Relaxed structures: SiC

The amount of N in SiC was varied, by putting it in place of one C atom (site 2 of 2) in cells of 72, 32 and 8 atoms. In each cell the atoms and the lattice relaxed.

N substituting for C (site 2 of 2) in SiC (P63mc), 2.78% N, relaxed in r2SCAN (our DFT code):
{"group": "P3m1", "cell": {"a": 9.223, "c": 10.07}, "sites": [["C", "1a", 0, 0, 0.0001], ["C", "1b", "1/3", "2/3", 0.0004], ["C", "1b", "1/3", "2/3", 0.5006], ["C", "1c", "2/3", "1/3", 0.0004], ["C", "1c", "2/3", "1/3", 0.5005], ["C", "3d", 0.1105, 0.2209, 0.2511], ["C", "3d", 0.111, 0.5555, 0.2498], ["C", "3d", 0.2215, 0.1108, 0.7483], ["C", "3d", 0.2222, 0.4444, 0.7499], ["C", "3d", 0.4445, 0.2223, 0.25], ["C", "3d", 0.5556, 0.1111, 0.7499], ["C", "6e", 0, 0.333, 0.0003], ["C", "6e", 0.3323, 0.0004, 0.5007], ["N", "1a", 0, 0, 0.5006], ["Si", "1a", 0, 0, 0.1871], ["Si", "1a", 0, 0, 0.6905], ["Si", "1b", "1/3", "2/3", 0.1875], ["Si", "1b", "1/3", "2/3", 0.6881], ["Si", "1c", "2/3", "1/3", 0.1876], ["Si", "1c", "2/3", "1/3", 0.6879], ["Si", "3d", 0.1118, 0.5559, 0.4374], ["Si", "3d", 0.1127, 0.2254, 0.4371], ["Si", "3d", 0.2221, 0.1111, 0.9377], ["Si", "3d", 0.2223, 0.4446, 0.938], ["Si", "3d", 0.445, 0.2225, 0.4377], ["Si", "3d", 0.5556, 0.1112, 0.938], ["Si", "6e", 0.0002, 0.3339, 0.6882], ["Si", "6e", 0.3337, 0.0004, 0.1878]]}

N substituting for C (site 2 of 2) in SiC (P63mc), 2.78% N, relaxed in PBE (our DFT code):
{"group": "P3m1", "cell": {"a": 9.274, "c": 10.12}, "sites": [["C", "1a", 0, 0, 0], ["C", "1b", "1/3", "2/3", 0.0003], ["C", "1b", "1/3", "2/3", 0.5006], ["C", "1c", "2/3", "1/3", 0.0004], ["C", "1c", "2/3", "1/3", 0.5006], ["C", "3d", 0.1105, 0.221, 0.251], ["C", "3d", 0.111, 0.5555, 0.2498], ["C", "3d", 0.2216, 0.1108, 0.7483], ["C", "3d", 0.2222, 0.4444, 0.7499], ["C", "3d", 0.4446, 0.2223, 0.25], ["C", "3d", 0.5556, 0.1111, 0.7499], ["C", "6e", 0, 0.333, 0.0003], ["C", "6e", 0.3324, 0.0005, 0.5007], ["N", "1a", 0, 0, 0.5006], ["Si", "1a", 0, 0, 0.187], ["Si", "1a", 0, 0, 0.6907], ["Si", "1b", "1/3", "2/3", 0.1875], ["Si", "1b", "1/3", "2/3", 0.6881], ["Si", "1c", "2/3", "1/3", 0.1876], ["Si", "1c", "2/3", "1/3", 0.688], ["Si", "3d", 0.1118, 0.5559, 0.4374], ["Si", "3d", 0.1128, 0.2256, 0.4371], ["Si", "3d", 0.2221, 0.1111, 0.9377], ["Si", "3d", 0.2223, 0.4446, 0.938], ["Si", "3d", 0.4451, 0.2225, 0.4376], ["Si", "3d", 0.5556, 0.1112, 0.9381], ["Si", "6e", 0.0003, 0.334, 0.6882], ["Si", "6e", 0.3337, 0.0005, 0.1878]]}

N substituting for C (site 2 of 2) in SiC (P63mc), 6.25% N, spin-polarized, relaxed in r2SCAN (our DFT code):
{"group": "P3m1", "cell": {"a": 6.146, "c": 10.054}, "sites": [["C", "1a", 0, 0, 0.0001], ["C", "1b", "1/3", "2/3", 0.7497], ["C", "1c", "2/3", "1/3", 0.2507], ["C", "3d", 0.1659, 0.3318, 0.2509], ["C", "3d", 0.332, 0.166, 0.7484], ["C", "3d", 0.5001, 0.0001, 0.0002], ["C", "3d", 0.5005, 0.0009, 0.5011], ["N", "1a", 0, 0, 0.5007], ["Si", "1a", 0, 0, 0.1871], ["Si", "1a", 0, 0, 0.6894], ["Si", "1b", "1/3", "2/3", 0.938], ["Si", "1c", "2/3", "1/3", 0.4387], ["Si", "3d", 0.1706, 0.3413, 0.4368], ["Si", "3d", 0.3329, 0.1665, 0.9377], ["Si", "3d", 0.5002, 0.0003, 0.6881], ["Si", "3d", 0.5003, 0.0006, 0.1879]]}

N substituting for C (site 2 of 2) in SiC (P63mc), 6.25% N, spin-polarized, relaxed in PBE (our DFT code):
{"group": "P3m1", "cell": {"a": 6.18, "c": 10.108}, "sites": [["C", "1a", 0, 0, 0.0001], ["C", "1b", "1/3", "2/3", 0.7497], ["C", "1c", "2/3", "1/3", 0.2507], ["C", "3d", 0.166, 0.3319, 0.2509], ["C", "3d", 0.3321, 0.166, 0.7485], ["C", "3d", 0.5001, 0.0001, 0.0002], ["C", "3d", 0.5005, 0.0009, 0.5011], ["N", "1a", 0, 0, 0.5007], ["Si", "1a", 0, 0, 0.1871], ["Si", "1a", 0, 0, 0.6895], ["Si", "1b", "1/3", "2/3", 0.938], ["Si", "1c", "2/3", "1/3", 0.4387], ["Si", "3d", 0.1707, 0.3414, 0.4368], ["Si", "3d", 0.3329, 0.1665, 0.9377], ["Si", "3d", 0.5001, 0.0003, 0.6882], ["Si", "3d", 0.5003, 0.0006, 0.1879]]}

N substituting for C (site 2 of 2) in SiC (P63mc), 25% N, relaxed in r2SCAN (our DFT code):
8
Lattice="0 -1.5386 -2.6648 0 -1.5386 2.6648 -9.9176 0 0" pbc="T T T"
Si -9.296 -1.539 -0.888
C -7.378 -1.539 -0.888
C -9.91 0 0
Si -6.814 0 0
N -4.967 0 0
Si -1.871 0 0
Si -4.367 -1.539 0.888
C -2.525 -1.539 0.888

N substituting for C (site 2 of 2) in SiC (P63mc), 25% N, relaxed in PBE (our DFT code):
8
Lattice="0 -1.5475 -2.6804 0 -1.5475 2.6804 -9.9735 0 0" pbc="T T T"
Si -9.35 -1.548 -0.893
C -7.421 -1.548 -0.893
C -9.964 0 0
Si -6.857 0 0
N -4.996 0 0
Si -1.881 0 0
Si -4.388 -1.548 0.893
C -2.536 -1.548 0.893

N substituting for C (site 2 of 2) in SiC (P63mc), 25% N, relaxed in MS2 (GPAW):
8
Lattice="0 -1.5408 -2.6687 0 -1.5408 2.6687 -9.9296 0 0" pbc="T T T"
Si -9.307 -1.541 -0.89
C -7.386 -1.541 -0.89
C -9.921 0 0
Si -6.822 0 0
N -4.975 0 0
Si -1.874 0 0
Si -4.374 -1.541 0.89
C -2.526 -1.541 0.89
